Relaxed structures: EuFCl

Superlattices of EuFCl and EuHCl were built with (100) interfaces. Each has n planes of F and then n of H, and n was varied. Each stands free: its atoms and lattice relaxed, so the two kinds of layer share one in-plane lattice. The two pure crystals are given unstrained, in the same structure.

Eu2HFCl2 (P-4m2), 1 + 1 superlattice, spin-polarized, relaxed in r2SCAN (VASP):
{"group": "P-4m2", "cell": {"a": 4.051, "c": 6.916}, "sites": [["Cl", "2g", 0, 0.5, 0.6469], ["Eu", "2g", 0, 0.5, 0.2028], ["F", "1b", 0.5, 0.5, 0], ["H", "1a", 0, 0, 0]]}

Eu2HFCl2 (P21/m), 2 + 2 superlattice, spin-polarized, relaxed in r2SCAN (VASP):
{"group": "P2_1/m", "cell": {"a": 6.929, "b": 4.045, "c": 8.088, "beta": 90.06}, "sites": [["Cl", "2e", 0.3524, 0.75, 0.1227], ["Cl", "2e", 0.3536, 0.75, 0.6267], ["Eu", "2e", 0.2008, 0.25, 0.8768], ["Eu", "2e", 0.2056, 0.25, 0.3716], ["F", "2e", 0.0005, 0.75, 0.3747], ["H", "2e", 0.0007, 0.25, 0.1221]]}

EuHCl (P4/nmm), spin-polarized, relaxed in r2SCAN (VASP):
{"group": "P4/nmm", "origin": 2, "cell": {"a": 4.0, "c": 6.912}, "sites": [["Cl", "2c", 0.25, 0.25, 0.3512], ["Eu", "2c", 0.25, 0.25, 0.7992], ["H", "2a", 0.25, 0.75, 0]]}
